Relaxed structures: BSb

In BSb, every B atom was replaced by Al or In. Each began in the structure of BSb, and the atoms and the lattice relaxed within its symmetry.

BSb (P42/mnm), relaxed in r2SCAN (our DFT code):
{"group": "P4_2/mnm", "cell": {"a": 6.416, "c": 3.703}, "sites": [["B", "4f", 0.1773, 0.1773, 0], ["Sb", "4g", 0.1815, 0.8185, 0]]}

BSb (P42/mnm), relaxed in LDA (GPAW):
{"group": "P4_2/mnm", "cell": {"a": 6.32, "c": 3.65}, "sites": [["B", "4f", 0.1773, 0.1773, 0], ["Sb", "4g", 0.1817, 0.8183, 0]]}
